Crystal record: Na2LaSbTeS3 (Pm)

This crystal was derived from Na2LaSbTe4 (P2/m) by replacing 75% of the Te by S in an ordered pattern.

Method
The DFT code relaxed the cell in r2SCAN, with the DFT code's soft PAW datasets, plane waves to 500 eV, Gaussian smearing of 0.02 eV. A copy was also relaxed with the hybrid HSE06 and PBEsol.

Computing times, on virtual CPUs of a shared AMD EPYC server
Method | k-points | One run
r2SCAN | 3×6×3 | 59 s on 1 CPU
PBEsol | 3×6×3 | 37 s on 1 CPU
r2SCAN+D3(BJ)-ATM | 3×6×3 | 30 s on 1 CPU
HSE06 | 2×4×2 | 68 s on 1 CPU
One run is the wall time to compute the 8-atom cell from scratch, at fixed geometry with those k-points, plus any analysis of its bands, orbitals and charges, which differs between methods. Semilocal runs correct the energies, forces and stresses of HSE06 for a coarse k-mesh, and a single run's time leaves them out.

Spin-orbit coupling is left out of the properties listed below, though the crystal holds Sb and Te. The formation energy's elemental references include the S8 molecule. The HSE06 k-mesh is coarse, which can put its gap about 0.05 eV off.

Structure
The crystal is monoclinic (Pm). Its primitive cell in POSCAR format:
Na2LaSbTeS3
1.0
7.3926 0 -0.11
0 4.1979 0
-2.5591 0 6.8598
Na Sb S Te La
2 1 3 1 1
Direct
0.0661 0 0.004
0.4738 0.5 0.0068
0.5005 0 0.4921
0.2377 0 0.7146
0.7225 0 0.2773
0.2549 0.5 0.2621
0.7433 0.5 0.7632
0.0011 0.5 0.4798

Stability
At 0 K, PBEsol finds no imaginary vibration at the zone centre, though HSE06 finds a vibration that is very soft or unstable.

Properties
Band gap (eV): r2SCAN gives 1.63, HSE06 gives 1.91, PBEsol gives 1.35
Formation energy (eV/atom): r2SCAN gives −1.357, HSE06 gives −1.276, PBEsol gives −1.175
Volume per atom (Å³): r2SCAN gives 26.46, HSE06 gives 26.44, PBEsol gives 25.65
Mean static permittivity: PBEsol gives 34.7
Bulk modulus (GPa): r2SCAN gives 37, PBEsol gives 38
Harmonic-mean hole mass (m_e): PBEsol gives 0.61

In r2SCAN the gap is indirect; the valence edge is mainly S p and Te p.